Ta2VO6 (P42/mnm)

The starting structure is Materials Project mp-21860.

Method
VASP relaxed the atoms and the lattice in PBE+U, with PBE PAW potentials (O, V_pv, Ta_pv), a 520 eV cutoff, Gaussian smearing of 0.05 eV, U = 3.25 eV on V d and 5×5×3 k-points along the computed cell's own vectors. r2SCAN was run once at that geometry, with no U, from the same starting spins. The spins are collinear and spin–orbit coupling is left out, so no moment has an orbital part. An atom's moment is the part within a sphere round it, so the atoms' moments needn't add up to the cell's. In a test, such moments on V to Ni lay typically 0.2 to 0.4 μB from measured ordered moments. In a test, a search of spin orders like the one below ended with antiparallel spins for three in four known antiferromagnets, and with parallel ones for seven in eight ferromagnets.

Computing times, on virtual CPUs of a shared Intel Xeon server
Method | k-points | Work | Runs | Total CPU time
PBE+U (VASP) | 5×5×3 | 1 cell of 18 atoms, relaxed | 5 | 25 min
r2SCAN (VASP) | 5×5×3 | 1 cell of 18 atoms, fixed geometry | 1 | 18 min
A total includes any relaxation, mostly from another method's geometry, and further runs for band edges, spin states, other properties or references, whose cells and meshes can differ.

The PBE+U formation energy is against the pure elements, each relaxed by the same method but with no U on V. It includes the fitted corrections of Wang et al. (2021) that the Materials Project uses: −0.687 eV for each O and −1.700 eV for each V. In a test on known compounds, such values lay typically 0.05 eV per atom from measured enthalpies, and over 0.18 in one case of ten. It doesn't show whether the crystal is stable against other compounds.

Structure
The crystal is tetragonal (P42/mnm). Its 18-atom cell in JSON:
{"lattice_angstrom": [[4.8386, 0.0, 0.0], [0.0, 4.8386, 0.0], [0.0, 0.0, 9.2424]], "species": ["O", "O", "O", "O", "O", "O", "O", "O", "O", "O", "O", "O", "V", "V", "Ta", "Ta", "Ta", "Ta"], "fractional": [[0.3147, 0.3147, 0.0], [0.1853, 0.8147, 0.5], [0.8147, 0.1853, 0.5], [0.6853, 0.6853, 0.0], [0.7058, 0.7058, 0.6787], [0.2942, 0.2942, 0.6787], [0.7058, 0.7058, 0.3213], [0.2058, 0.7942, 0.1787], [0.7942, 0.2058, 0.1787], [0.7942, 0.2058, 0.8213], [0.2942, 0.2942, 0.3213], [0.2058, 0.7942, 0.8213], [0.0, 0.0, 0.0], [0.5, 0.5, 0.5], [0.5, 0.5, 0.8306], [0.0, 0.0, 0.3306], [0.5, 0.5, 0.1694], [0.0, 0.0, 0.6694]]}

Spin moments in μB, in the same order of atoms:
PBE+U: −0.01 0.01 0.01 −0.01 0.00 0.00 0.00 0.00 0.00 0.00 0.00 0.00 2.61 −2.61 0.01 −0.01 0.01 −0.01
r2SCAN: −0.01 0.01 0.01 −0.01 0.00 0.00 0.00 0.00 0.00 0.00 0.00 0.00 2.50 −2.50 0.01 −0.01 0.01 −0.01

Results
Property | Method and value
Net spin moment of the 18-atom cell | PBE+U gives 0.00 μB, r2SCAN gives 0.00 μB
Formation energy | PBE+U gives −3.132 eV/atom
Volume | PBE+U gives 12.02 Å³ per atom

In PBE+U the state given has antiparallel spins that cancel, and a gap at the computed k-points. Its spins started with sizes of 3 μB on V. The crystal was first relaxed from a start with parallel spins, and one other pattern of signs was then tried at that geometry. That lay 2 meV per atom of V below the first state, so it was relaxed in its turn and is the one given. The first had parallel spins, with a net moment of 6.00 μB for this cell. So small a difference leaves the true order open. The relaxation kept the symmetry of the atoms and their starting spins. Any distortions of under 0.02 Å were then averaged out.

Experiment
The measured lattice constant a is 4.667 Å (Crystallography Open Database entry 1001151, 1971), while PBE+U gives 4.839 Å. The measured lattice constant c is 9.129 Å (Crystallography Open Database entry 1001151, 1971), while PBE+U gives 9.242 Å.